Relaxed structures: Ti3TaAl2N2

One point defect at a time was put into Ti3TaAl2N2: Al vacancy (next to 6 Al and 6 Ti); Ta-on-Ti antisite (site 2 of 3); N interstitial. The perfect cell has 32 atoms. Its lattice was held, and the atoms relaxed.

A neutral Al vacancy (next to 6 Al and 6 Ti) in Ti3TaAl2N2 (P3m1), 32-atom cell, relaxed in r2SCAN:
{"group": "P3m1", "cell": {"a": 5.959, "c": 13.776}, "sites": [["Al", "1b", "1/3", "2/3", 0.3444], ["Al", "3d", 0.3328, 0.1664, 0.3446], ["Al", "3d", 0.5, 0, 0.8395], ["N", "1c", "2/3", "1/3", 0.0797], ["N", "1c", "2/3", "1/3", 0.5957], ["N", "3d", 0.167, 0.334, 0.5928], ["N", "3d", 0.1674, 0.3348, 0.0831], ["Ta", "1a", 0, 0, 0.1794], ["Ta", "3d", 0.5001, 0.0003, 0.1796], ["Ti", "1a", 0, 0, 0.5082], ["Ti", "1b", "1/3", "2/3", 0.0004], ["Ti", "1b", "1/3", "2/3", 0.6765], ["Ti", "3d", 0.0003, 0.5002, 0.508], ["Ti", "3d", 0.3291, 0.1646, 0.0005], ["Ti", "3d", 0.3299, 0.1649, 0.6771]]}

A neutral Al vacancy (next to 6 Al and 6 Ti) in Ti3TaAl2N2 (P3m1), 32-atom cell, relaxed in PBEsol:
{"group": "P3m1", "cell": {"a": 5.944, "c": 13.672}, "sites": [["Al", "1b", "1/3", "2/3", 0.3445], ["Al", "3d", 0.0019, 0.501, 0.8395], ["Al", "3d", 0.3327, 0.1663, 0.3447], ["N", "1c", "2/3", "1/3", 0.0798], ["N", "1c", "2/3", "1/3", 0.5955], ["N", "3d", 0.1669, 0.3338, 0.5931], ["N", "3d", 0.1671, 0.3343, 0.0829], ["Ta", "1a", 0, 0, 0.1782], ["Ta", "3d", 0.5001, 0.0003, 0.1784], ["Ti", "1a", 0, 0, 0.5091], ["Ti", "1b", "1/3", "2/3", 0.0016], ["Ti", "1b", "1/3", "2/3", 0.676], ["Ti", "3d", 0.0002, 0.5001, 0.5087], ["Ti", "3d", 0.3305, 0.1653, 0.0013], ["Ti", "3d", 0.3315, 0.1658, 0.6766]]}

A neutral Ta-on-Ti antisite (site 2 of 3) in Ti3TaAl2N2 (P3m1), 32-atom cell, relaxed in r2SCAN:
{"group": "P3m1", "cell": {"a": 5.959, "c": 13.776}, "sites": [["Al", "1a", 0, 0, 0.8399], ["Al", "1b", "1/3", "2/3", 0.3446], ["Al", "3d", 0.3331, 0.1665, 0.3445], ["Al", "3d", 0.5018, 0.0037, 0.8402], ["N", "1c", "2/3", "1/3", 0.0844], ["N", "1c", "2/3", "1/3", 0.5917], ["N", "3d", 0.1657, 0.3313, 0.59], ["N", "3d", 0.1667, 0.3334, 0.0845], ["Ta", "1a", 0, 0, 0.1808], ["Ta", "1b", "1/3", "2/3", 0.6803], ["Ta", "3d", 0.5, 0, 0.181], ["Ti", "1a", 0, 0, 0.5065], ["Ti", "1b", "1/3", "2/3", 0.0008], ["Ti", "3d", 0.3333, 0.1667, 0.0007], ["Ti", "3d", 0.3343, 0.1672, 0.6771], ["Ti", "3d", 0.5004, 0.0009, 0.5056]]}

A neutral Ta-on-Ti antisite (site 2 of 3) in Ti3TaAl2N2 (P3m1), 32-atom cell, relaxed in PBEsol:
{"group": "P3m1", "cell": {"a": 5.944, "c": 13.672}, "sites": [["Al", "1a", 0, 0, 0.8398], ["Al", "1b", "1/3", "2/3", 0.3448], ["Al", "3d", 0.3333, 0.1666, 0.3447], ["Al", "3d", 0.5019, 0.0038, 0.8403], ["N", "1c", "2/3", "1/3", 0.0844], ["N", "1c", "2/3", "1/3", 0.5917], ["N", "3d", 0.1654, 0.3309, 0.59], ["N", "3d", 0.1667, 0.3334, 0.0845], ["Ta", "1a", 0, 0, 0.18], ["Ta", "1b", "1/3", "2/3", 0.6796], ["Ta", "3d", 0.5, 0, 0.1801], ["Ti", "1a", 0, 0, 0.5068], ["Ti", "1b", "1/3", "2/3", 0.0015], ["Ti", "3d", 0.3333, 0.1667, 0.0014], ["Ti", "3d", 0.3342, 0.1671, 0.6765], ["Ti", "3d", 0.5005, 0.001, 0.5062]]}

A neutral N interstitial in Ti3TaAl2N2 (P3m1), 32-atom cell, relaxed in r2SCAN:
{"group": "P3m1", "cell": {"a": 5.959, "c": 13.776}, "sites": [["Al", "1b", "1/3", "2/3", 0.8393], ["Al", "1c", "2/3", "1/3", 0.3447], ["Al", "3d", 0.1529, 0.3058, 0.3451], ["Al", "3d", 0.3338, 0.1669, 0.8391], ["N", "1a", 0, 0, 0.0838], ["N", "1a", 0, 0, 0.5933], ["N", "1b", "1/3", "2/3", 0.3448], ["N", "3d", 0.0013, 0.5006, 0.5916], ["N", "3d", 0.0045, 0.5023, 0.0845], ["Ta", "1b", "1/3", "2/3", 0.1885], ["Ta", "3d", 0.3334, 0.1667, 0.1794], ["Ti", "1b", "1/3", "2/3", 0.4954], ["Ti", "1c", "2/3", "1/3", 0.0015], ["Ti", "1c", "2/3", "1/3", 0.676], ["Ti", "3d", 0.1672, 0.3343, 0.0007], ["Ti", "3d", 0.1676, 0.3352, 0.6758], ["Ti", "3d", 0.3313, 0.1657, 0.5096]]}

A neutral N interstitial in Ti3TaAl2N2 (P3m1), 32-atom cell, relaxed in PBEsol:
{"group": "P3m1", "cell": {"a": 5.944, "c": 13.672}, "sites": [["Al", "1b", "1/3", "2/3", 0.8393], ["Al", "1c", "2/3", "1/3", 0.3448], ["Al", "3d", 0.1523, 0.3047, 0.3453], ["Al", "3d", 0.3341, 0.167, 0.8392], ["N", "1a", 0, 0, 0.0837], ["N", "1a", 0, 0, 0.5934], ["N", "1b", "1/3", "2/3", 0.3448], ["N", "3d", 0.0019, 0.5009, 0.5913], ["N", "3d", 0.0052, 0.5026, 0.0847], ["Ta", "1b", "1/3", "2/3", 0.1876], ["Ta", "3d", 0.3333, 0.1666, 0.1784], ["Ti", "1b", "1/3", "2/3", 0.4964], ["Ti", "1c", "2/3", "1/3", 0.0028], ["Ti", "1c", "2/3", "1/3", 0.6753], ["Ti", "3d", 0.1671, 0.3343, 0.0016], ["Ti", "3d", 0.1676, 0.3352, 0.6752], ["Ti", "3d", 0.3314, 0.1657, 0.5099]]}
